Relaxed structures: InTaO4

Biaxial strain was applied to InTaO4 in the (001) plane. Positive strain is tensile. Indices refer to the conventional cell of the ordered crystal (Cmmm). On the tetragonal axes of the simpler crystal in which In and Ta aren't told apart, (001) is of the type {001}. The atoms and the rest of the lattice relaxed, so that the only stress is the imposed one.

InTaO4 (Cmmm), relaxed in AM05 (VASP):
{"group": "Cmmm", "cell": {"a": 6.774, "b": 7.019, "c": 3.135}, "sites": [["In", "2a", 0, 0, 0], ["O", "4h", 0.2105, 0, 0.5], ["O", "4i", 0, 0.3194, 0], ["Ta", "2c", 0, 0.5, 0.5]]}

InTaO4 (Cmmm), relaxed in SCAN+rVV10 (VASP):
{"group": "Cmmm", "cell": {"a": 6.74, "b": 6.952, "c": 3.138}, "sites": [["In", "2a", 0, 0, 0], ["O", "4h", 0.2106, 0, 0.5], ["O", "4i", 0, 0.318, 0], ["Ta", "2c", 0, 0.5, 0.5]]}

InTaO4 (Cmmm), relaxed in revTPSS (VASP):
{"group": "Cmmm", "cell": {"a": 6.813, "b": 7.028, "c": 3.158}, "sites": [["In", "2a", 0, 0, 0], ["O", "4h", 0.2114, 0, 0.5], ["O", "4i", 0, 0.3185, 0], ["Ta", "2c", 0, 0.5, 0.5]]}

InTaO4 (Cmmm), +1.5% biaxial strain in the (001) plane, relaxed in HSE06 (VASP):
{"group": "Cmmm", "cell": {"a": 6.848, "b": 7.103, "c": 3.114}, "sites": [["In", "2a", 0, 0, 0], ["O", "4h", 0.2117, 0, 0.5], ["O", "4i", 0, 0.3206, 0], ["Ta", "2c", 0, 0.5, 0.5]]}

InTaO4 (Cmmm), +1.5% biaxial strain in the (001) plane, relaxed in PBEsol (Quantum ESPRESSO):
{"group": "Cmmm", "cell": {"a": 6.853, "b": 7.09, "c": 3.107}, "sites": [["In", "2a", 0, 0, 0], ["O", "4h", 0.2111, 0, 0.5], ["O", "4i", 0, 0.3195, 0], ["Ta", "2c", 0, 0.5, 0.5]]}

InTaO4 (Cmmm), +1.5% biaxial strain in the (001) plane, relaxed in r2SCAN (VASP):
{"group": "Cmmm", "cell": {"a": 6.867, "b": 7.095, "c": 3.124}, "sites": [["In", "2a", 0, 0, 0], ["O", "4h", 0.2117, 0, 0.5], ["O", "4i", 0, 0.3195, 0], ["Ta", "2c", 0, 0.5, 0.5]]}

InTaO4 (Cmmm), +1.5% biaxial strain in the (001) plane, relaxed in SCAN+rVV10 (VASP):
{"group": "Cmmm", "cell": {"a": 6.841, "b": 7.056, "c": 3.111}, "sites": [["In", "2a", 0, 0, 0], ["O", "4h", 0.212, 0, 0.5], ["O", "4i", 0, 0.319, 0], ["Ta", "2c", 0, 0.5, 0.5]]}

InTaO4 (Cmmm), +3% biaxial strain in the (001) plane, relaxed in HSE06 (VASP):
{"group": "Cmmm", "cell": {"a": 6.95, "b": 7.208, "c": 3.091}, "sites": [["In", "2a", 0, 0, 0], ["O", "4h", 0.2126, 0, 0.5], ["O", "4i", 0, 0.3221, 0], ["Ta", "2c", 0, 0.5, 0.5]]}

InTaO4 (Cmmm), +3% biaxial strain in the (001) plane, relaxed in PBEsol (Quantum ESPRESSO):
{"group": "Cmmm", "cell": {"a": 6.954, "b": 7.194, "c": 3.084}, "sites": [["In", "2a", 0, 0, 0], ["O", "4h", 0.2122, 0, 0.5], ["O", "4i", 0, 0.3208, 0], ["Ta", "2c", 0, 0.5, 0.5]]}

InTaO4 (Cmmm), +3% biaxial strain in the (001) plane, relaxed in r2SCAN (VASP):
{"group": "Cmmm", "cell": {"a": 6.968, "b": 7.2, "c": 3.101}, "sites": [["In", "2a", 0, 0, 0], ["O", "4h", 0.2128, 0, 0.5], ["O", "4i", 0, 0.3208, 0], ["Ta", "2c", 0, 0.5, 0.5]]}

InTaO4 (Cmmm), +3% biaxial strain in the (001) plane, relaxed in SCAN+rVV10 (VASP):
{"group": "Cmmm", "cell": {"a": 6.942, "b": 7.16, "c": 3.087}, "sites": [["In", "2a", 0, 0, 0], ["O", "4h", 0.2131, 0, 0.5], ["O", "4i", 0, 0.3202, 0], ["Ta", "2c", 0, 0.5, 0.5]]}

InTaO4 (Cmmm), +4.5% biaxial strain in the (001) plane, relaxed in HSE06 (VASP):
{"group": "Cmmm", "cell": {"a": 7.051, "b": 7.313, "c": 3.072}, "sites": [["In", "2a", 0, 0, 0], ["O", "4h", 0.2133, 0, 0.5], ["O", "4i", 0, 0.3238, 0], ["Ta", "2c", 0, 0.5, 0.5]]}

InTaO4 (Cmmm), +4.5% biaxial strain in the (001) plane, relaxed in PBEsol (Quantum ESPRESSO):
{"group": "Cmmm", "cell": {"a": 7.056, "b": 7.299, "c": 3.064}, "sites": [["In", "2a", 0, 0, 0], ["O", "4h", 0.2131, 0, 0.5], ["O", "4i", 0, 0.3225, 0], ["Ta", "2c", 0, 0.5, 0.5]]}

InTaO4 (Cmmm), +4.5% biaxial strain in the (001) plane, relaxed in r2SCAN (VASP):
{"group": "Cmmm", "cell": {"a": 7.07, "b": 7.304, "c": 3.08}, "sites": [["In", "2a", 0, 0, 0], ["O", "4h", 0.2135, 0, 0.5], ["O", "4i", 0, 0.3225, 0], ["Ta", "2c", 0, 0.5, 0.5]]}

InTaO4 (Cmmm), +4.5% biaxial strain in the (001) plane, relaxed in AM05 (VASP):
{"group": "Cmmm", "cell": {"a": 7.078, "b": 7.335, "c": 3.068}, "sites": [["In", "2a", 0, 0, 0], ["O", "4h", 0.2136, 0, 0.5], ["O", "4i", 0, 0.3237, 0], ["Ta", "2c", 0, 0.5, 0.5]]}

InTaO4 (Cmmm), +4.5% biaxial strain in the (001) plane, relaxed in SCAN+rVV10 (VASP):
{"group": "Cmmm", "cell": {"a": 7.043, "b": 7.265, "c": 3.067}, "sites": [["In", "2a", 0, 0, 0], ["O", "4h", 0.2139, 0, 0.5], ["O", "4i", 0, 0.3219, 0], ["Ta", "2c", 0, 0.5, 0.5]]}

InTaO4 (Cmmm), +4.5% biaxial strain in the (001) plane, relaxed in revTPSS (VASP):
{"group": "Cmmm", "cell": {"a": 7.12, "b": 7.345, "c": 3.085}, "sites": [["In", "2a", 0, 0, 0], ["O", "4h", 0.2147, 0, 0.5], ["O", "4i", 0, 0.3223, 0], ["Ta", "2c", 0, 0.5, 0.5]]}

InTaO4 (Cmmm), +4.5% biaxial strain in the (001) plane, other dimensions held, relaxed in HSE06 (VASP):
{"group": "Cmmm", "cell": {"a": 7.051, "b": 7.313, "c": 3.14}, "sites": [["In", "2a", 0, 0, 0], ["O", "4h", 0.2127, 0, 0.5], ["O", "4i", 0, 0.3257, 0], ["Ta", "2c", 0, 0.5, 0.5]]}

InTaO4 (Cmmm), +4.5% biaxial strain in the (001) plane, other dimensions held, relaxed in PBEsol (Quantum ESPRESSO):
{"group": "Cmmm", "cell": {"a": 7.056, "b": 7.299, "c": 3.134}, "sites": [["In", "2a", 0, 0, 0], ["O", "4h", 0.2124, 0, 0.5], ["O", "4i", 0, 0.3245, 0], ["Ta", "2c", 0, 0.5, 0.5]]}

InTaO4 (Cmmm), +4.5% biaxial strain in the (001) plane, other dimensions held, relaxed in r2SCAN (VASP):
{"group": "Cmmm", "cell": {"a": 7.07, "b": 7.304, "c": 3.151}, "sites": [["In", "2a", 0, 0, 0], ["O", "4h", 0.2129, 0, 0.5], ["O", "4i", 0, 0.3244, 0], ["Ta", "2c", 0, 0.5, 0.5]]}

InTaO4 (Cmmm), +4.5% biaxial strain in the (001) plane, other dimensions held, relaxed in SCAN+rVV10 (VASP):
{"group": "Cmmm", "cell": {"a": 7.043, "b": 7.265, "c": 3.138}, "sites": [["In", "2a", 0, 0, 0], ["O", "4h", 0.2131, 0, 0.5], ["O", "4i", 0, 0.3239, 0], ["Ta", "2c", 0, 0.5, 0.5]]}
